Relaxed structures: Pt2In3

In Pt2In3, one In atom in 18 (11-fold site) was replaced by Zn, Cd or Sn. All runs used one cell of 30 atoms, in which the atoms and the lattice relaxed.

Zn substituting for In (11-fold site) in Pt2In3 (P-3m1), 1 in 18, relaxed in r2SCAN:
{"group": "P31m", "cell": {"a": 7.879, "c": 11.115}, "sites": [["In", "1a", 0, 0, 0.1762], ["In", "2b", "1/3", "2/3", 0.1747], ["In", "2b", "1/3", "2/3", 0.6757], ["In", "3c", 0, 0.3315, 0.506], ["In", "3c", 0, 0.3342, 0.9979], ["In", "3c", 0, 0.6676, 0.3258], ["In", "3c", 0, 0.6761, 0.8217], ["Pt", "1a", 0, 0, 0.4243], ["Pt", "1a", 0, 0, 0.9133], ["Pt", "2b", "1/3", "2/3", 0.4184], ["Pt", "2b", "1/3", "2/3", 0.9182], ["Pt", "3c", 0, 0.6673, 0.5808], ["Pt", "3c", 0, 0.6681, 0.0811], ["Zn", "1a", 0, 0, 0.6726]]}

Zn substituting for In (11-fold site) in Pt2In3 (P-3m1), 1 in 18, relaxed in PBEsol:
{"group": "P31m", "cell": {"a": 7.846, "c": 11.043}, "sites": [["In", "1a", 0, 0, 0.1769], ["In", "2b", "1/3", "2/3", 0.1755], ["In", "2b", "1/3", "2/3", 0.6765], ["In", "3c", 0, 0.3318, 0.5059], ["In", "3c", 0, 0.3344, 0.9979], ["In", "3c", 0, 0.6677, 0.3249], ["In", "3c", 0, 0.6765, 0.821], ["Pt", "1a", 0, 0, 0.4261], ["Pt", "1a", 0, 0, 0.9153], ["Pt", "2b", "1/3", "2/3", 0.4201], ["Pt", "2b", "1/3", "2/3", 0.9197], ["Pt", "3c", 0, 0.6674, 0.5792], ["Pt", "3c", 0, 0.6681, 0.0794], ["Zn", "1a", 0, 0, 0.6734]]}

Zn substituting for In (11-fold site) in Pt2In3 (P-3m1), 1 in 18, relaxed in HSE06:
{"group": "P31m", "cell": {"a": 7.884, "c": 11.087}, "sites": [["In", "1a", 0, 0, 0.1771], ["In", "2b", "1/3", "2/3", 0.1758], ["In", "2b", "1/3", "2/3", 0.6771], ["In", "3c", 0, 0.3307, 0.5058], ["In", "3c", 0, 0.3345, 0.9979], ["In", "3c", 0, 0.6673, 0.3245], ["In", "3c", 0, 0.6766, 0.8206], ["Pt", "1a", 0, 0, 0.4257], ["Pt", "1a", 0, 0, 0.9171], ["Pt", "2b", "1/3", "2/3", 0.4206], ["Pt", "2b", "1/3", "2/3", 0.9207], ["Pt", "3c", 0, 0.6657, 0.5784], ["Pt", "3c", 0, 0.6681, 0.0787], ["Zn", "1a", 0, 0, 0.6741]]}

Cd substituting for In (11-fold site) in Pt2In3 (P-3m1), 1 in 18, relaxed in r2SCAN:
{"group": "P31m", "cell": {"a": 7.891, "c": 11.178}, "sites": [["Cd", "1a", 0, 0, 0.6747], ["In", "1a", 0, 0, 0.1753], ["In", "2b", "1/3", "2/3", 0.1748], ["In", "2b", "1/3", "2/3", 0.6759], ["In", "3c", 0, 0.3272, 0.5031], ["In", "3c", 0, 0.3348, 0.9988], ["In", "3c", 0, 0.6653, 0.3252], ["In", "3c", 0, 0.6731, 0.8232], ["Pt", "1a", 0, 0, 0.4169], ["Pt", "1a", 0, 0, 0.9233], ["Pt", "2b", "1/3", "2/3", 0.4181], ["Pt", "2b", "1/3", "2/3", 0.9181], ["Pt", "3c", 0, 0.6572, 0.5799], ["Pt", "3c", 0, 0.6663, 0.0817]]}

Cd substituting for In (11-fold site) in Pt2In3 (P-3m1), 1 in 18, relaxed in PBEsol:
{"group": "P31m", "cell": {"a": 7.857, "c": 11.105}, "sites": [["Cd", "1a", 0, 0, 0.6754], ["In", "1a", 0, 0, 0.1762], ["In", "2b", "1/3", "2/3", 0.1756], ["In", "2b", "1/3", "2/3", 0.6767], ["In", "3c", 0, 0.3275, 0.5033], ["In", "3c", 0, 0.3347, 0.9988], ["In", "3c", 0, 0.6654, 0.3244], ["In", "3c", 0, 0.6734, 0.8224], ["Pt", "1a", 0, 0, 0.4187], ["Pt", "1a", 0, 0, 0.9246], ["Pt", "2b", "1/3", "2/3", 0.4199], ["Pt", "2b", "1/3", "2/3", 0.9197], ["Pt", "3c", 0, 0.658, 0.5783], ["Pt", "3c", 0, 0.6663, 0.08]]}

Cd substituting for In (11-fold site) in Pt2In3 (P-3m1), 1 in 18, relaxed in HSE06:
{"group": "P31m", "cell": {"a": 7.894, "c": 11.15}, "sites": [["Cd", "1a", 0, 0, 0.6762], ["In", "1a", 0, 0, 0.1765], ["In", "2b", "1/3", "2/3", 0.1759], ["In", "2b", "1/3", "2/3", 0.677], ["In", "3c", 0, 0.3273, 0.5031], ["In", "3c", 0, 0.3346, 0.9987], ["In", "3c", 0, 0.6653, 0.324], ["In", "3c", 0, 0.673, 0.8222], ["Pt", "1a", 0, 0, 0.4187], ["Pt", "1a", 0, 0, 0.9259], ["Pt", "2b", "1/3", "2/3", 0.4203], ["Pt", "2b", "1/3", "2/3", 0.9205], ["Pt", "3c", 0, 0.6575, 0.5776], ["Pt", "3c", 0, 0.6661, 0.0794]]}

Sn substituting for In (11-fold site) in Pt2In3 (P-3m1), 1 in 18, relaxed in r2SCAN:
{"group": "P31m", "cell": {"a": 7.91, "c": 11.158}, "sites": [["In", "1a", 0, 0, 0.173], ["In", "2b", "1/3", "2/3", 0.1742], ["In", "2b", "1/3", "2/3", 0.6736], ["In", "3c", 0, 0.3323, 0.0012], ["In", "3c", 0, 0.338, 0.4977], ["In", "3c", 0, 0.6614, 0.8275], ["In", "3c", 0, 0.668, 0.3254], ["Pt", "1a", 0, 0, 0.4173], ["Pt", "1a", 0, 0, 0.914], ["Pt", "2b", "1/3", "2/3", 0.4181], ["Pt", "2b", "1/3", "2/3", 0.9182], ["Pt", "3c", 0, 0.667, 0.0819], ["Pt", "3c", 0, 0.6755, 0.5841], ["Sn", "1a", 0, 0, 0.674]]}

Sn substituting for In (11-fold site) in Pt2In3 (P-3m1), 1 in 18, relaxed in PBEsol:
{"group": "P31m", "cell": {"a": 7.877, "c": 11.088}, "sites": [["In", "1a", 0, 0, 0.1738], ["In", "2b", "1/3", "2/3", 0.175], ["In", "2b", "1/3", "2/3", 0.6745], ["In", "3c", 0, 0.3322, 0.0011], ["In", "3c", 0, 0.3378, 0.4977], ["In", "3c", 0, 0.6613, 0.8266], ["In", "3c", 0, 0.6679, 0.3247], ["Pt", "1a", 0, 0, 0.4189], ["Pt", "1a", 0, 0, 0.9162], ["Pt", "2b", "1/3", "2/3", 0.4196], ["Pt", "2b", "1/3", "2/3", 0.9202], ["Pt", "3c", 0, 0.6669, 0.0803], ["Pt", "3c", 0, 0.6748, 0.5822], ["Sn", "1a", 0, 0, 0.6747]]}

Sn substituting for In (11-fold site) in Pt2In3 (P-3m1), 1 in 18, relaxed in HSE06:
{"group": "P31m", "cell": {"a": 7.917, "c": 11.107}, "sites": [["In", "1a", 0, 0, 0.174], ["In", "2b", "1/3", "2/3", 0.1754], ["In", "2b", "1/3", "2/3", 0.6748], ["In", "3c", 0, 0.3324, 0.0013], ["In", "3c", 0, 0.3382, 0.4977], ["In", "3c", 0, 0.6614, 0.8262], ["In", "3c", 0, 0.6681, 0.3244], ["Pt", "1a", 0, 0, 0.42], ["Pt", "1a", 0, 0, 0.9161], ["Pt", "2b", "1/3", "2/3", 0.4208], ["Pt", "2b", "1/3", "2/3", 0.9205], ["Pt", "3c", 0, 0.6672, 0.0795], ["Pt", "3c", 0, 0.6758, 0.5816], ["Sn", "1a", 0, 0, 0.6748]]}
